Relaxed structures: MgTaRu2

In MgTaRu2, every Ru atom was replaced by Rh or Ir. Each began in the structure of MgTaRu2, and the atoms and the lattice relaxed within its symmetry.

MgTaRu2 (Fm-3m), relaxed in SG4 (VASP):
{"group": "Fm-3m", "cell": {"a": 6.196}, "sites": [["Mg", "4a", 0, 0, 0], ["Ru", "8c", 0.25, 0.25, 0.25], ["Ta", "4b", 0, 0, 0.5]]}

MgTaRu2 (Fm-3m), relaxed in rSCAN (VASP):
{"group": "Fm-3m", "cell": {"a": 6.222}, "sites": [["Mg", "4a", 0, 0, 0], ["Ru", "8c", 0.25, 0.25, 0.25], ["Ta", "4b", 0, 0, 0.5]]}

MgTaRu2 (Fm-3m), relaxed in rev-vdW-DF2 (CP2K):
{"group": "Fm-3m", "cell": {"a": 6.246}, "sites": [["Mg", "4a", 0, 0, 0], ["Ru", "8c", 0.25, 0.25, 0.25], ["Ta", "4b", 0, 0, 0.5]]}

MgTaRh2 (Fm-3m), relaxed in SG4 (VASP):
{"group": "Fm-3m", "cell": {"a": 6.222}, "sites": [["Mg", "4a", 0, 0, 0], ["Rh", "8c", 0.25, 0.25, 0.25], ["Ta", "4b", 0, 0, 0.5]]}

MgTaRh2 (Fm-3m), relaxed in rSCAN (VASP):
{"group": "Fm-3m", "cell": {"a": 6.248}, "sites": [["Mg", "4a", 0, 0, 0], ["Rh", "8c", 0.25, 0.25, 0.25], ["Ta", "4b", 0, 0, 0.5]]}

MgTaRh2 (Fm-3m), relaxed in rev-vdW-DF2 (CP2K):
{"group": "Fm-3m", "cell": {"a": 6.278}, "sites": [["Mg", "4a", 0, 0, 0], ["Rh", "8c", 0.25, 0.25, 0.25], ["Ta", "4b", 0, 0, 0.5]]}

MgTaIr2 (Fm-3m), unstable to distortion according to a learned potential, relaxed in SG4 (VASP):
{"group": "Fm-3m", "cell": {"a": 6.258}, "sites": [["Ir", "8c", 0.25, 0.25, 0.25], ["Mg", "4a", 0, 0, 0], ["Ta", "4b", 0, 0, 0.5]]}

MgTaIr2 (Fm-3m), unstable to distortion according to a learned potential, relaxed in rSCAN (VASP):
{"group": "Fm-3m", "cell": {"a": 6.284}, "sites": [["Ir", "8c", 0.25, 0.25, 0.25], ["Mg", "4a", 0, 0, 0], ["Ta", "4b", 0, 0, 0.5]]}

MgTaIr2 (Fm-3m), unstable to distortion according to a learned potential, relaxed in HSE06 (our DFT code):
{"group": "Fm-3m", "cell": {"a": 6.264}, "sites": [["Ir", "8c", 0.25, 0.25, 0.25], ["Mg", "4a", 0, 0, 0], ["Ta", "4b", 0, 0, 0.5]]}

MgTaIr2 (Fm-3m), unstable to distortion according to a learned potential, relaxed in rev-vdW-DF2 (CP2K):
{"group": "Fm-3m", "cell": {"a": 6.295}, "sites": [["Ir", "8c", 0.25, 0.25, 0.25], ["Mg", "4a", 0, 0, 0], ["Ta", "4b", 0, 0, 0.5]]}
